Relaxed structures: LaNiGa3

Films of LaNiGa3 with (100) faces were cut to different thicknesses. Each has the bulk's composition, and bare surfaces. The in-plane lattice was held at the bulk's, and all atoms relaxed.

LaNiGa3 (I-4m2), relaxed in r2SCAN:
{"group": "I-4m2", "cell": {"a": 4.227, "c": 10.407}, "sites": [["Ga", "2c", 0, 0.5, 0.25], ["Ga", "4e", 0, 0, 0.3768], ["La", "2a", 0, 0, 0], ["Ni", "2d", 0, 0.5, 0.75]]}

LaNiGa3 (I-4m2), relaxed in PBEsol:
{"group": "I-4m2", "cell": {"a": 4.187, "c": 10.337}, "sites": [["Ga", "2c", 0, 0.5, 0.25], ["Ga", "4e", 0, 0, 0.3779], ["La", "2a", 0, 0, 0], ["Ni", "2d", 0, 0.5, 0.75]]}

The (100) surface of LaNiGa3 (I-4m2), 4.2 Å film, relaxed in r2SCAN:
10
Lattice="10.4074 0 0 0 4.2274 0 0 0 15.09" pbc="T T F"
Ga 2.741 0 6.217
Ga 1.259 2.114 6.226
Ga 8.855 2.114 6.358
La 5.172 2.114 6.868
Ni 7.992 0 7.025
Ni 2.788 2.114 8.065
La 10.375 0 8.222
Ga 3.651 0 8.732
Ga 6.463 0 8.864
Ga 7.945 2.114 8.873

The (100) surface of LaNiGa3 (I-4m2), 4.2 Å film, relaxed in PBEsol:
10
Lattice="10.337 0 0 0 4.187 0 0 0 15.09" pbc="T T F"
Ga 2.756 0 6.214
Ga 1.224 2.093 6.163
Ga 8.777 2.093 6.359
La 5.181 2.093 6.916
Ni 7.905 0 7.074
Ni 2.736 2.093 8.016
La 0.012 0 8.174
Ga 3.608 0 8.731
Ga 6.393 0 8.927
Ga 7.924 2.093 8.876

The (100) surface of LaNiGa3 (I-4m2), 6.3 Å film, relaxed in r2SCAN:
15
Lattice="10.4074 0 0 0 4.2274 0 0 0 17.1801" pbc="T T F"
Ga 2.731 0 6.137
Ga 1.407 2.114 6.505
La 5.06 2.114 6.458
Ga 9.059 2.114 6.453
Ni 8.068 0 7.195
La 0.155 0 8.59
Ga 3.671 0 8.59
Ga 6.13 0 8.59
Ni 2.616 2.114 8.59
Ga 7.629 2.114 8.59
Ni 8.068 0 9.985
Ga 1.407 2.114 10.675
La 5.06 2.114 10.722
Ga 9.059 2.114 10.727
Ga 2.731 0 11.043

The (100) surface of LaNiGa3 (I-4m2), 6.3 Å film, relaxed in PBEsol:
15
Lattice="10.337 0 0 0 4.187 0 0 0 17.1801" pbc="T T F"
Ga 2.734 0 6.149
Ga 1.384 2.093 6.51
La 5.043 2.093 6.495
Ga 9.011 2.093 6.456
Ni 8.007 0 7.197
La 0.144 0 8.59
Ga 3.632 0 8.59
Ga 6.075 0 8.59
Ni 2.572 2.093 8.59
Ga 7.579 2.093 8.59
Ni 8.007 0 9.983
Ga 1.384 2.093 10.67
La 5.043 2.093 10.686
Ga 9.011 2.093 10.724
Ga 2.734 0 11.032

The (100) surface of LaNiGa3 (I-4m2), 8.4 Å film, relaxed in r2SCAN:
20
Lattice="10.4074 0 0 0 4.2274 0 0 0 19.2701" pbc="T T F"
Ga 2.829 0 6.031
Ga 8.872 2.114 6.327
La 5.208 2.114 6.524
Ga 1.635 2.114 6.558
Ni 7.914 0 6.984
La 0.021 0 8.287
Ga 3.768 0 8.45
Ga 6.255 0 8.71
Ga 7.695 2.114 8.663
Ni 2.636 2.114 8.786
Ni 7.84 0 10.485
Ga 2.492 0 10.607
Ga 1.052 2.114 10.561
Ga 8.972 2.114 10.821
La 5.225 2.114 10.984
Ni 2.71 2.114 12.286
La 0.004 0 12.746
Ga 6.838 0 12.712
Ga 3.668 0 12.943
Ga 8.033 2.114 13.239

The (100) surface of LaNiGa3 (I-4m2), 8.4 Å film, relaxed in PBEsol:
20
Lattice="10.337 0 0 0 4.187 0 0 0 19.2701" pbc="T T F"
Ga 2.842 0 6.238
Ga 8.782 2.093 6.261
Ga 1.366 2.093 6.497
La 5.318 2.093 6.574
Ni 7.744 0 6.931
La 10.247 0 8.344
Ga 3.867 0 8.546
Ni 2.649 2.093 8.492
Ga 7.705 2.093 8.645
Ga 6.335 0 8.894
Ga 1.166 2.093 10.376
Ga 2.536 0 10.625
Ga 9.035 2.093 10.724
Ni 7.817 0 10.778
La 5.079 2.093 10.926
Ni 2.575 2.093 12.339
La 0.15 0 12.696
Ga 6.535 0 12.773
Ga 3.613 0 13.009
Ga 8.011 2.093 13.032
